AgMnBr3 (C2/m)

The starting structure is a calculated one from the Alexandria database (agm005722982).

How was it computed?
We optimised the atoms and lattice with plane-wave HSE06 in our DFT code, keeping the symmetry. For comparison we relaxed it with r2SCAN (our DFT code).

Computing times, on virtual CPUs of a shared AMD EPYC server
Method | k-points | One run
HSE06 (our DFT code) | 5×5×4 | 3.2 min on 8 CPUs
HSE06 (VASP) | 3×3×3 | not given
r2SCAN (our DFT code) | 5×5×4 | 1.9 min on 2 CPUs
r2SCAN+rVV10 (our DFT code) | 5×5×4 | 69 s on 2 CPUs
HISS (our DFT code) | 3×3×3 | 2 min on 2 CPUs
PBEsol+DMFT (w2dynamics) | 6×6×6 | not given
One run is the wall time to compute the 10-atom cell from scratch, at fixed geometry with those k-points, plus any analysis of its bands, orbitals and charges, which differs between methods. Semilocal runs correct the energies, forces and stresses of HSE06 (VASP) and HISS (our DFT code) for a coarse k-mesh, and a single run's time leaves them out. DMFT's k-points and times are for primitive cells, which can have fewer atoms, and one run covers its bands and all the iterations of its loop.

The formation energy's elemental references include the Br2 molecule and antiferromagnetic fcc Mn. Bulk AgMnBr3 was computed with parallel spins. At its relaxed geometry under rVV10, the lower of two antiparallel starts ends within 15 meV per magnetic atom, so the true order is left open.

Where are the atoms?
The crystal is monoclinic (C2/m). Its primitive cell in POSCAR format:
AgMnBr3
1.0
3.5239 -6.1148 -0.0316
3.5239 6.1148 -0.0316
-2.6038 0 6.6686
Mn Br Ag
2 6 2
Direct
0.6686 0.3314 0
0.3314 0.6686 0
0.2858 0.2858 0.7613
0.7142 0.7142 0.2387
0.9125 0.5408 0.7687
0.0875 0.4592 0.2313
0.4592 0.0875 0.2313
0.5408 0.9125 0.7687
0.095 0.095 0.2534
0.905 0.905 0.7466

What is known of its stability?
At 0 K, PBEsol in our DFT code finds a vibration that is very soft or unstable.

What does the calculation predict?
Band gap (eV): HSE06 gives 3.28, r2SCAN gives 2.39
Formation energy (eV/atom): HSE06 gives −1.027, r2SCAN gives −1.025
Spin moment per atom (μB): HSE06 gives 1.00, r2SCAN gives 1.00
Volume per atom (Å³): HSE06 gives 28.64, r2SCAN gives 27.29

In HSE06 the conduction edge is mainly Ag s, Br s and Mn s. PBEsol in our DFT code disagrees on the formation energy, giving −0.653 eV/atom. SOGGA typically makes a semiconductor's gap 1.2 eV too narrow. SOGGA in the program VASP disagrees on the band gap, giving 1.57 eV. Dynamical mean-field theory (PBEsol+DMFT in w2dynamics; U = 6.8 eV and J = 0.76 eV on Mn d; a static U of 3 eV on Br p) describes the paramagnet at 600 K. Such results depend on U and J, and a gap is typically 0.6 eV off. The paramagnet is an insulator, whose gap is set by a wide band with few states. It has a gap of about 2.9 eV and unscreened d moments of up to 4.9 μB.